Cubic HfFe2C from first principles

HfFe2C was derived from TiFe2C (Fm-3m; itself made from TiFe2Sn by substitution) by replacing Ti by Hf.

VASP relaxed the cell in PBEsol, with PBE PAW potentials (C, Fe, Hf_pv), a 520 eV cutoff, Gaussian smearing of 0.1 eV. A copy was also relaxed with the machine-learned potential MACE-MPA-0.

Computing times, on virtual CPUs of a shared server
Method | k-points | One run
PBEsol (VASP) | 13×13×13 | 34 s on 1 CPU
r2SCAN (VASP) | 13×13×13 | 2.2 min on 1 CPU
MACE-MPA-0 | n/a | under 1 s on 1 CPU
One run is the wall time to compute the 4-atom cell from scratch, at fixed geometry with those k-points, plus any analysis of its bands, orbitals and charges, which differs between methods.

A machine-learned potential finds that this structure, once disturbed, distorts and gains at least 954 meV per atom. The density of states is a broadened average over interpolated bands, and can be 20% or more from the value at the Fermi level itself. The orbitals' densities at the program's own Fermi level add up to more than the PBEsol density of states. Two such values in three are over 10% too low, and some by half. The properties listed below are for a state with no moment on Fe. The formation energy's elemental references include diamond-cubic C.

Cubic, Fm-3m (No. 225), with a = 5.565 Å
C 4b (0, 0, 1/2)
Hf 4a (0, 0, 0)
Fe 8c (1/4, 1/4, 1/4)

At 0 K, MACE-MPA-0 finds it unstable against strain. In PBEsol it is unstable against its elements.

Method | Formation energy (eV/atom) | Volume per atom (Å³) | Density of states at E_F (states/eV per atom)
PBEsol | 0.690 | 10.77 | 0.09
MACE-MPA-0 | 0.814 | 11.32 | n/a

It has no band gap in PBEsol, and the states at the Fermi level are mainly Fe d.